Crystal record: TiGeC2 (P3m1)

TiGeC2 was modelled from TiSiC2 (P3m1; itself made from SiC by substitution) by replacing Si by Ge.

Method
Structure relaxed by PBEsol in the program GPAW. Also run on that structure: G0W0@PBE (VASP). Relaxed separately: the machine-learned potential SevenNet-l3i5.

Computing times, on virtual CPUs of a shared server
Method | k-points | One run
PBEsol (GPAW) | 13×13×7 | 2.5 min on 2 CPUs
G0W0@PBE (VASP) | 6×6×3 | not given
SevenNet-l3i5 | n/a | under 1 s on 1 CPU
One run is the wall time to compute the 4-atom cell from scratch, at fixed geometry with those k-points, plus any analysis of its bands, orbitals and charges, which differs between methods.

The G0W0@PBE k-mesh misses a band edge, which was reached by a step of 0.52 eV along the PBEsol bands. The formation energy's elemental references include diamond-cubic C. In PBEsol, the valence edge lies off the points of symmetry and was only roughly located, which at times puts the hole mass 10% or more off.

Structure
Trigonal, P3m1 (No. 156), with a = 3.316 Å, c = 5.247 Å
C 1b (1/3, 2/3, 0.886), 1c (2/3, 1/3, 0.379)
Ge 1c (2/3, 1/3, 0.998)
Ti 1b (1/3, 2/3, 0.487)

Ti has 4 C at 2.00 to 2.09 Å; Ge has 4 C at 2.00 Å.

Properties
Property | Method and value
Band gap (eV) | PBEsol gives 1.31, G0W0@PBE gives 1.90
Formation energy (eV/atom) | PBEsol gives 0.207, SevenNet-l3i5 gives 0.131
Volume per atom (Å³) | PBEsol gives 12.49, SevenNet-l3i5 gives 12.78
Bulk modulus (GPa) | SevenNet-l3i5 gives 174
Harmonic-mean electron mass (m_e) | PBEsol gives 0.648
Harmonic-mean hole mass (m_e) | PBEsol gives 1.28

In PBEsol the gap is indirect; the valence edge is mainly C p and Ti d; the conduction edge is mainly Ti d.

Stability
At 0 K, SevenNet-l3i5 finds no imaginary vibration in a supercell of 32 atoms. In PBEsol it is unstable against its elements.